Relaxed structures: CdSnPSb

In CdSnPSb, one Sn atom in 8 was replaced by V, Fe or In. All runs used one cell of 32 atoms, in which the atoms and the lattice relaxed.

CdSnPSb (I212121), relaxed in HISS:
{"group": "I2_12_12_1", "cell": {"a": 6.133, "b": 6.252, "c": 12.242}, "sites": [["Cd", "4c", 0, 0.25, 0.394], ["P", "4b", 0.25, 0.0174, 0], ["Sb", "4a", 0.2416, 0.5, 0.25], ["Sn", "4c", 0, 0.25, 0.8838]]}

V substituting for Sn in CdSnPSb (I212121), 1 in 8, spin-polarized, relaxed in r2SCAN:
32
Lattice="-6.1758 -6.2304 0 -6.1478 6.2031 0 6.1618 0.0136 -12.2925" pbc="T T T"
P -1.566 -3.159 -12.265
P 1.559 0.051 -12.265
P -4.643 0.214 -12.194
P -1.512 2.88 -12.194
V -3.077 1.547 -11.038
Cd 0.011 4.663 -11.048
Cd -0.003 -1.554 -10.884
Sn 3.084 1.561 -10.873
Sb -1.645 0.156 -9.34
Sb -4.51 2.939 -9.34
Sb -7.626 -0.024 -9.218
Sb 1.471 3.119 -9.218
Sn -3.075 -1.507 -7.606
Sn -3.08 4.602 -7.606
Cd -0.007 1.495 -7.473
Cd -6.147 1.599 -7.473
P -1.55 -2.996 -6.166
P -4.637 -0.077 -6.151
P 1.543 -0.112 -6.166
P -1.518 3.172 -6.151
Cd -3.091 -4.669 -4.888
Cd -3.077 1.547 -4.849
Sn -6.165 -1.568 -4.715
Sn -0.004 -1.554 -4.703
Sb -4.56 -3.138 -3.065
Sb -7.77 0.002 -3.065
Sb -1.661 -0.048 -3.033
Sb -4.493 3.143 -3.033
Sn -6.225 -4.664 -1.424
Sn -6.106 1.529 -1.424
Cd -3.051 -1.666 -1.2
Cd -9.28 -1.47 -1.2

V substituting for Sn in CdSnPSb (I212121), 1 in 8, spin-polarized, relaxed in PBEsol:
32
Lattice="-6.1356 -6.161 0 -6.1152 6.1414 0 6.1254 0.0098 -12.1918" pbc="T T T"
P -1.57 -3.088 -12.161
P 1.565 0.013 -12.161
P -4.653 0.243 -12.059
P -1.467 2.823 -12.059
V -3.06 1.533 -10.997
Cd 0.008 4.613 -10.954
Cd -0.003 -1.538 -10.794
Sn 3.065 1.543 -10.772
Sb -1.635 0.201 -9.311
Sb -4.485 2.865 -9.311
Sb -7.562 -0.025 -9.139
Sb 1.441 3.091 -9.139
Sn -3.05 -1.463 -7.557
Sn -3.071 4.529 -7.557
Cd -0.009 1.473 -7.409
Cd -6.111 1.593 -7.409
P -1.535 -2.97 -6.129
P 1.53 -0.106 -6.129
P -4.613 -0.043 -6.1
P -1.507 3.109 -6.1
Cd -3.07 -4.618 -4.886
Cd -3.06 1.533 -4.803
Sn -6.128 -1.548 -4.67
Sn -0.003 -1.538 -4.649
Sb -4.516 -3.124 -3.044
Sb -1.715 -0.09 -2.99
Sb -7.74 0.029 -3.044
Sb -4.406 3.155 -2.99
Sn -6.232 -4.608 -1.428
Sn -6.024 1.513 -1.428
Cd -3.035 -1.717 -1.136
Cd -9.22 -1.378 -1.136

V substituting for Sn in CdSnPSb (I212121), 1 in 8, spin-polarized, relaxed in HSE06:
32
Lattice="-6.1418 -6.2054 0 -6.1141 6.1783 0 6.128 0.0135 -12.4183" pbc="T T T"
P -1.544 -3.16 -12.396
P 1.537 0.064 -12.396
P -4.636 0.17 -12.354
P -1.485 2.912 -12.354
V -3.061 1.541 -11.168
Cd 0.01 4.644 -11.167
Cd -0.003 -1.548 -10.966
Sn 3.067 1.555 -11.007
Sb -1.635 0.122 -9.422
Sb -4.486 2.96 -9.422
Sb -7.598 -0.028 -9.307
Sb 1.477 3.11 -9.307
Sn -3.044 -1.512 -7.656
Sn -3.077 4.594 -7.656
Cd -0.026 1.484 -7.559
Cd -6.095 1.599 -7.559
P -1.538 -2.997 -6.209
P -4.614 -0.094 -6.208
P 1.531 -0.099 -6.209
P -1.507 3.176 -6.208
Cd -3.074 -4.651 -4.895
Cd -3.061 1.541 -4.912
Sn -6.131 -1.562 -4.762
Sn -0.003 -1.548 -4.755
Sb -4.549 -3.117 -3.078
Sb -7.714 -0.006 -3.078
Sb -1.649 -0.038 -3.084
Sb -4.472 3.12 -3.084
Sn -6.188 -4.668 -1.442
Sn -6.075 1.545 -1.442
Cd -3.032 -1.633 -1.233
Cd -9.231 -1.49 -1.233

Fe substituting for Sn in CdSnPSb (I212121), 1 in 8, spin-polarized, relaxed in r2SCAN:
32
Lattice="-6.1483 -6.2203 0 -6.1085 6.1814 0 6.1284 0.0194 -12.3449" pbc="T T T"
P -1.542 -3.165 -12.315
P 1.532 0.065 -12.315
P -4.577 0.181 -12.238
P -1.541 2.9 -12.238
Fe -3.059 1.54 -11.106
Cd 0.015 4.651 -11.114
Cd -0.005 -1.55 -10.925
Sn 3.069 1.56 -10.912
Sb -1.65 0.185 -9.383
Sb -4.468 2.896 -9.383
Sb -7.579 -0.042 -9.256
Sb 1.461 3.123 -9.256
Sn -3.057 -1.499 -7.637
Sn -3.062 4.58 -7.637
Cd -0.011 1.494 -7.513
Cd -6.108 1.586 -7.513
P -1.535 -2.988 -6.194
P -4.617 -0.084 -6.174
P 1.525 -0.112 -6.194
P -1.501 3.165 -6.174
Cd -3.079 -4.66 -4.925
Cd -3.059 1.54 -4.878
Sn -6.133 -1.57 -4.724
Sn -0.005 -1.55 -4.714
Sb -4.517 -3.127 -3.076
Sb -7.75 -0.012 -3.076
Sb -1.635 -0.018 -3.045
Sb -4.484 3.099 -3.045
Sn -6.142 -4.674 -1.408
Sn -6.124 1.535 -1.408
Cd -3.03 -1.629 -1.215
Cd -9.236 -1.51 -1.215

Fe substituting for Sn in CdSnPSb (I212121), 1 in 8, spin-polarized, relaxed in PBEsol (doubtful):
32
Lattice="-6.101 -6.1465 0 -6.0985 6.1446 0 6.0998 0.0009 -12.0985" pbc="T T T"
P -1.543 -3.102 -12.069
P 1.543 0.029 -12.069
P -4.511 0.255 -11.866
P -1.588 2.816 -11.866
Fe -3.05 1.536 -10.933
Cd 0.001 4.609 -10.929
Cd 0 -1.536 -10.722
Sn 3.05 1.537 -10.669
Sb -1.656 0.318 -9.352
Sb -4.443 2.754 -9.352
Sb -7.532 -0.053 -9.074
Sb 1.433 3.125 -9.074
Sn -3.002 -1.385 -7.529
Sn -3.097 4.457 -7.529
Cd -0.032 1.494 -7.365
Cd -6.067 1.577 -7.365
P -1.498 -2.944 -6.13
P 1.497 -0.128 -6.13
P -4.584 -0.033 -6.034
P -1.515 3.105 -6.034
Cd -3.051 -4.61 -4.93
Cd -3.05 1.536 -4.716
Sn -6.1 -1.537 -4.607
Sn 0 -1.536 -4.598
Sb -4.466 -3.137 -3.036
Sb -7.734 0.062 -3.036
Sb -1.672 -0.07 -2.916
Sb -4.427 3.142 -2.916
Sn -6.109 -4.623 -1.342
Sn -6.091 1.549 -1.342
Cd -3.045 -1.705 -1.121
Cd -9.155 -1.369 -1.121

Fe substituting for Sn in CdSnPSb (I212121), 1 in 8, spin-polarized, relaxed in HSE06:
32
Lattice="-6.1881 -6.2522 0 -6.0725 6.1385 0 6.1303 0.0569 -12.3756" pbc="T T T"
P -1.573 -3.182 -12.348
P -4.62 0.137 -12.292
P 1.544 0.085 -12.348
P -1.482 2.904 -12.292
Fe -3.051 1.52 -11.195
Cd 0.043 4.646 -11.14
Cd -0.014 -1.549 -10.99
Sn 3.08 1.577 -10.941
Sb -7.594 -0.093 -9.268
Sb -1.663 0.206 -9.338
Sb -4.439 2.834 -9.338
Sb 1.492 3.134 -9.268
Sn -3.083 -1.52 -7.65
Sn -3.018 4.561 -7.65
Cd -6.123 1.518 -7.518
Cd 0.022 1.523 -7.518
P -1.558 -2.984 -6.2
P -4.626 -0.127 -6.168
P 1.529 -0.114 -6.2
P -1.475 3.168 -6.168
Cd -3.109 -4.675 -4.928
Cd -3.051 1.52 -4.904
Sn -6.145 -1.606 -4.727
Sn -0.014 -1.549 -4.736
Sb -4.551 -3.159 -3.07
Sb -7.738 -0.052 -3.07
Sb -1.634 -0.024 -3.066
Sb -4.467 3.065 -3.066
Sn -6.191 -4.711 -1.434
Sn -6.098 1.5 -1.434
Cd -9.257 -1.566 -1.249
Cd -3.033 -1.646 -1.249

In substituting for Sn in CdSnPSb (I212121), 1 in 8, relaxed in r2SCAN:
32
Lattice="-6.167 -6.2756 0 -6.1043 6.2145 0 6.1357 0.0305 -12.4705" pbc="T T T"
P -1.553 -3.215 -12.451
P 1.537 0.093 -12.451
Cd 0.024 4.684 -11.213
Cd -0.008 -1.561 -11.119
In -3.06 1.546 -11.121
Sn 3.076 1.577 -11.007
Sb -7.581 -0.05 -9.354
Sb 1.461 3.142 -9.354
Sb -1.493 0.032 -9.316
Sb -4.627 3.06 -9.316
Sn -3.067 -1.593 -7.688
Sn -3.053 4.685 -7.688
Cd 0.039 1.539 -7.541
Cd -6.159 1.553 -7.541
P -4.621 -0.124 -6.254
P -1.499 3.216 -6.254
P -1.566 -3.044 -6.193
P 1.55 -0.079 -6.193
Cd -3.06 1.546 -5.009
Cd -3.091 -4.699 -4.882
Sn -6.143 -1.592 -4.783
Sn -0.008 -1.561 -4.771
Sb -4.553 -3.139 -3.084
Sb -7.734 -0.044 -3.084
Sb -1.644 0.014 -3.147
Sb -4.476 3.078 -3.147
Sn -6.183 -4.731 -1.458
Sn -6.104 1.548 -1.458
Cd -9.24 -1.613 -1.303
Cd -3.047 -1.57 -1.303
P -10.773 0.027 -0.022
P -7.618 3.004 -0.022

In substituting for Sn in CdSnPSb (I212121), 1 in 8, relaxed in PBEsol:
32
Lattice="-6.1087 -6.2191 0 -6.05 6.162 0 6.0793 0.0286 -12.4385" pbc="T T T"
P -1.537 -3.168 -12.416
P 1.522 0.072 -12.416
Cd 0.022 4.643 -11.195
Cd -0.007 -1.548 -11.101
In -3.032 1.533 -11.083
Sn 3.047 1.562 -10.972
Sb 1.44 -3.13 -9.297
Sb -7.481 -0.047 -9.331
Sb -1.455 0.034 -9.297
Sb 1.416 3.114 -9.331
Sn -3.04 -1.577 -7.676
Sn -3.025 4.644 -7.676
Cd -6.105 1.546 -7.509
Cd 0.04 1.521 -7.509
P -1.553 -3.033 -6.176
P -4.581 -0.102 -6.243
P 1.538 -0.063 -6.176
P -1.483 3.169 -6.243
Cd -3.032 1.533 -5.015
Cd -3.062 -4.657 -4.88
Sn -6.087 -1.576 -4.766
Sn -0.007 -1.548 -4.75
Sb -4.482 -3.109 -3.075
Sb -7.692 -0.044 -3.075
Sb -1.658 0.019 -3.139
Sb -4.407 3.047 -3.139
Sn -6.125 -4.686 -1.457
Sn -6.049 1.534 -1.457
Cd -9.155 -1.602 -1.287
Cd -3.019 -1.55 -1.287
P -10.669 0.016 -0.019
P -7.554 2.994 -0.019

In substituting for Sn in CdSnPSb (I212121), 1 in 8, relaxed in HSE06:
32
Lattice="-6.1737 -6.2838 0 -6.0669 6.1793 0 6.1203 0.0522 -12.5131" pbc="T T T"
P -1.559 -3.224 -12.498
P 1.532 0.108 -12.498
Cd -0.013 -1.558 -11.165
In -3.047 1.532 -11.194
Cd 0.04 4.674 -11.243
Sn 3.074 1.584 -11.068
Sb -7.577 -0.071 -9.373
Sb 1.483 3.134 -9.373
Sb -1.506 0.034 -9.328
Sb -4.588 3.03 -9.328
Sn -3.066 -1.604 -7.707
Sn -3.027 4.667 -7.707
Cd -6.14 1.521 -7.566
Cd 0.046 1.542 -7.566
P -4.61 -0.151 -6.266
P -1.484 3.215 -6.266
P -1.571 -3.037 -6.206
P 1.544 -0.079 -6.206
Cd -3.047 1.532 -5.022
Cd -3.1 -4.7 -4.891
Sn -6.134 -1.61 -4.799
Sn -0.013 -1.558 -4.789
Sb -1.632 0.01 -3.156
Sb -4.461 3.053 -3.156
Sb -4.564 -3.152 -3.089
Sb -7.704 -0.069 -3.089
Sn -6.186 -4.748 -1.475
Sn -6.081 1.528 -1.475
Cd -9.223 -1.644 -1.329
Cd -3.044 -1.576 -1.329
P -10.753 -0.013 -0.025
P -7.581 2.972 -0.025
